MgMnSe2 (P4/nmm)

MgMnSe2 was derived from MgSe (Fm-3m) by making a 2 + 2 superlattice of Mg and Mn (001) planes.

Structure relaxed by r2SCAN in our DFT code. Also run on that structure: the hybrid HSE06 (VASP). Relaxed separately: PBEsol (our DFT code) and the machine-learned potential PET-OMat-S.

Computing times, on virtual CPUs of a shared AMD EPYC server
Method | k-points | One run
r2SCAN (our DFT code) | 10×10×4 | 2.5 min on 1 CPU
r2SCAN (VASP) | 10×10×4 | not given
PBEsol (our DFT code) | 10×10×4 | 92 s on 1 CPU
MVS (VASP) | 10×10×4 | not given
HISS (our DFT code) | 6×6×2 | 58 s on 4 CPUs
HSE06 (VASP) | 6×6×2 | not given
PET-OMat-S | n/a | under 1 s on 1 CPU
PBEsol+DMFT (w2dynamics) | 10×10×4 | not given
One run is the wall time to compute the 8-atom cell from scratch, at fixed geometry with those k-points, plus any analysis of its bands, orbitals and charges, which differs between methods. DMFT's k-points and times are for primitive cells, which can have fewer atoms, and one run covers its bands and all the iterations of its loop.

The formation energy's elemental references include antiferromagnetic fcc Mn. The density of states is a broadened average over interpolated bands, and can be 20% or more from the value at the Fermi level itself. Bulk MgMnSe2 (2 + 2 superlattice) was computed with parallel spins. At its relaxed geometry under PBEsol, the lower of two antiparallel starts ends about 95 meV per magnetic atom lower, so the moment, gap and stability given are not the ground state's.

Property | r2SCAN | HSE06 | PBEsol | PET-OMat-S
Band gap (eV) | 0.30 | 1.35 | 0.00 | n/a
Formation energy (eV/atom) | −1.169 | n/a | −0.736 | −0.797
Spin moment per atom (μB) | 1.25 | 1.25 | 1.21 | n/a
Volume per atom (Å³) | 20.42 | n/a | 19.59 | 20.66
Bulk modulus (GPa) | n/a | n/a | n/a | 64
Density of states within 0.4 eV of E_F (states/eV per atom) | n/a | n/a | 0.22 | n/a

In r2SCAN the valence edge is mainly Se p and Mn d; the conduction edge is mainly Mn d. The hybrid HISS in our DFT code disagrees on the band gap, giving 1.83 eV. Dynamical mean-field theory (PBEsol+DMFT in w2dynamics; U = 6 eV and J = 0.76 eV on Mn d; a static U of 3 eV on Se p) describes the paramagnet at 600 K. Such results depend on U and J, and a gap is typically 0.6 eV off. The paramagnet is an insulator, whose gap is set by a wide band with few states. It has a gap of about 1.8 eV and unscreened d moments of up to 4.8 μB.

At 0 K, PBEsol finds no imaginary vibration at the zone centre.

The crystal is tetragonal (P4/nmm). Its primitive cell in POSCAR format:
MgMnSe2
1.0
3.8641 0 0
0 3.8641 0
0 0 10.94
Mn Mg Se
2 2 4
Direct
0 0 0.9993
0.5 0.5 0.2507
0 0 0.4992
0.5 0.5 0.7508
0.5 0.5 0.0007
0.5 0.5 0.4998
0 0 0.2493
0 0 0.7502